Relaxed structures: K2PtH4

In K2PtH4, every K atom was replaced by Li, Na or Rb. Each began in the structure of K2PtH4, and the atoms and the lattice relaxed within its symmetry.

K2PtH4 (I4/mmm), relaxed in PBE (ABINIT):
{"group": "I4/mmm", "cell": {"a": 5.83, "c": 7.801}, "sites": [["H", "8h", 0.2012, 0.2012, 0], ["K", "4d", 0, 0.5, 0.25], ["Pt", "2a", 0, 0, 0]]}

K2PtH4 (I4/mmm), relaxed in r2SCAN+rVV10 (VASP):
{"group": "I4/mmm", "cell": {"a": 5.68, "c": 7.67}, "sites": [["H", "8h", 0.2055, 0.2055, 0], ["K", "4d", 0, 0.5, 0.25], ["Pt", "2a", 0, 0, 0]]}

K2PtH4 (I4/mmm), relaxed in optB88-vdW (CP2K):
{"group": "I4/mmm", "cell": {"a": 5.696, "c": 7.705}, "sites": [["H", "8h", 0.2072, 0.2072, 0], ["K", "4d", 0, 0.5, 0.25], ["Pt", "2a", 0, 0, 0]]}

Li2PtH4 (I4/mmm), relaxed in r2SCAN+rVV10 (VASP):
{"group": "I4/mmm", "cell": {"a": 4.755, "c": 5.731}, "sites": [["H", "8h", 0.2441, 0.2441, 0], ["Li", "4d", 0, 0.5, 0.25], ["Pt", "2a", 0, 0, 0]]}

Na2PtH4 (I4/mmm), relaxed in PBE (ABINIT):
{"group": "I4/mmm", "cell": {"a": 5.29, "c": 6.76}, "sites": [["H", "8h", 0.2212, 0.2212, 0], ["Na", "4d", 0, 0.5, 0.25], ["Pt", "2a", 0, 0, 0]]}

Na2PtH4 (I4/mmm), relaxed in r2SCAN+rVV10 (VASP):
{"group": "I4/mmm", "cell": {"a": 5.161, "c": 6.54}, "sites": [["H", "8h", 0.2256, 0.2256, 0], ["Na", "4d", 0, 0.5, 0.25], ["Pt", "2a", 0, 0, 0]]}

Rb2PtH4 (I4/mmm), relaxed in PBEsol (GPAW):
{"group": "I4/mmm", "cell": {"a": 5.908, "c": 8.094}, "sites": [["H", "8h", 0.1976, 0.1976, 0], ["Pt", "2a", 0, 0, 0], ["Rb", "4d", 0, 0.5, 0.25]]}

Rb2PtH4 (I4/mmm), relaxed in PBE (ABINIT):
{"group": "I4/mmm", "cell": {"a": 6.076, "c": 8.236}, "sites": [["H", "8h", 0.1932, 0.1932, 0], ["Pt", "2a", 0, 0, 0], ["Rb", "4d", 0, 0.5, 0.25]]}

Rb2PtH4 (I4/mmm), relaxed in r2SCAN+rVV10 (VASP):
{"group": "I4/mmm", "cell": {"a": 5.902, "c": 8.135}, "sites": [["H", "8h", 0.1979, 0.1979, 0], ["Pt", "2a", 0, 0, 0], ["Rb", "4d", 0, 0.5, 0.25]]}

Rb2PtH4 (I4/mmm), relaxed in optB88-vdW (CP2K):
{"group": "I4/mmm", "cell": {"a": 5.944, "c": 8.169}, "sites": [["H", "8h", 0.1987, 0.1987, 0], ["Pt", "2a", 0, 0, 0], ["Rb", "4d", 0, 0.5, 0.25]]}

Rb2PtH4 (I4/mmm), held on the lattice of K2PtH4, relaxed in PBEsol (GPAW):
{"group": "I4/mmm", "cell": {"a": 5.669, "c": 7.658}, "sites": [["H", "8h", 0.2053, 0.2053, 0], ["Pt", "2a", 0, 0, 0], ["Rb", "4d", 0, 0.5, 0.25]]}

Rb2PtH4 (I4/mmm), held on the lattice of K2PtH4, relaxed in PBE (ABINIT):
{"group": "I4/mmm", "cell": {"a": 5.83, "c": 7.801}, "sites": [["H", "8h", 0.2007, 0.2007, 0], ["Pt", "2a", 0, 0, 0], ["Rb", "4d", 0, 0.5, 0.25]]}

Rb2PtH4 (I4/mmm), held on the lattice of K2PtH4, relaxed in r2SCAN+rVV10 (VASP):
{"group": "I4/mmm", "cell": {"a": 5.68, "c": 7.67}, "sites": [["H", "8h", 0.205, 0.205, 0], ["Pt", "2a", 0, 0, 0], ["Rb", "4d", 0, 0.5, 0.25]]}
